Crystal record: TaMoSiC3 (P3m1)

The starting structure is that of SiC (F-43m), with 1/3 of the Si replaced by Mo and 1/3 of the Si replaced by Ta in one ordered arrangement.

Method
r2SCAN: meta-GGA DFT (our DFT code), gave the structure
HSE06: hybrid DFT (our DFT code), relaxed for itself
PBEsol: plane-wave DFT (our DFT code), relaxed for itself

Computing times, on virtual CPUs of a shared AMD EPYC server
Method | k-points | One run
r2SCAN (our DFT code) | 14×14×5 | 60 s on 1 CPU
PBEsol (our DFT code) | 14×14×5 | 44 s on 1 CPU
r2SCAN+SOC (VASP) | 14×14×5 | not given
LAK (VASP) | 14×14×5 | not given
TM (VASP) | 14×14×5 | not given
HSE06 (our DFT code) | 11×11×4 | 39 s on 4 CPUs
HISS (our DFT code) | 11×11×4 | 52 s on 4 CPUs
RPA@PBEsol (VASP) | n/a | not given
PBEsol+DMFT (w2dynamics) | 18×18×6 | not given
One run is the wall time to compute the 6-atom cell from scratch, at fixed geometry with those k-points, plus any analysis of its bands, orbitals and charges, which differs between methods. The RPA's time for a cell covers about twenty starts of its program, on the primitive cell and several k-meshes, which count as one run. DMFT's k-points and times are for primitive cells, which can have fewer atoms, and one run covers its bands and all the iterations of its loop.

The formation energy's elemental references include diamond-cubic C. HSE06 tends to make a metal's bands too wide and its moments too large, so a GGA is often nearer to measurement. The density of states is a broadened average over interpolated bands, and can be 20% or more from the value at the Fermi level itself.

Structure
data_TaMoSiC3
_symmetry_space_group_name_H-M 'P3m1'
_symmetry_Int_Tables_number 156
_cell_length_a 3.187
_cell_length_b 3.187
_cell_length_c 8.453
_cell_angle_alpha 90
_cell_angle_beta 90
_cell_angle_gamma 120
loop_
_atom_site_label
_atom_site_fract_x
_atom_site_fract_y
_atom_site_fract_z
C1 0 0 0.9765
C2 0.6667 0.3333 0.684
C3 0.3333 0.6667 0.3278
Si1 0 0 0.7474
Mo1 0.6667 0.3333 0.431
Ta1 0.3333 0.6667 0.0833

Stability
At 0 K, r2SCAN finds no imaginary vibration at the zone centre. In r2SCAN it is unstable against its elements. The RPA's numerical error is about 5 meV per atom in a crystal with a clear gap and 15 in one without (40 in a magnetic metal), or at times three times that, so it doesn't resolve smaller differences. In RPA@PBEsol (VASP), at the r2SCAN geometry and so with some strain energy, this crystal's formation energy from the elements is 0.218 eV/atom.

Properties
Property | r2SCAN | HSE06 | PBEsol
Formation energy (eV/atom) | 0.114 | 0.217 | 0.213
Volume per atom (Å³) | 12.39 | 12.25 | 12.23
Bulk modulus (GPa) | n/a | 232 | 224
Density of states at E_F (states/eV per atom) | 0.47 | 0.31 | 0.51
Shear modulus (GPa) | n/a | n/a | 73
Debye temperature from elasticity (K) | n/a | n/a | 446

It has no band gap in r2SCAN, and the states at the Fermi level are mainly Mo d and Ta d. It has none in HSE06 or HISS either. Dynamical mean-field theory (PBEsol+DMFT in w2dynamics; U = 3.2 eV and J = 0.53 eV on Mo d) describes the paramagnet at 600 K. Such results depend on U and J. The paramagnet is a Fermi liquid. It has a mass enhancement of 1.2 and no large unscreened d moment.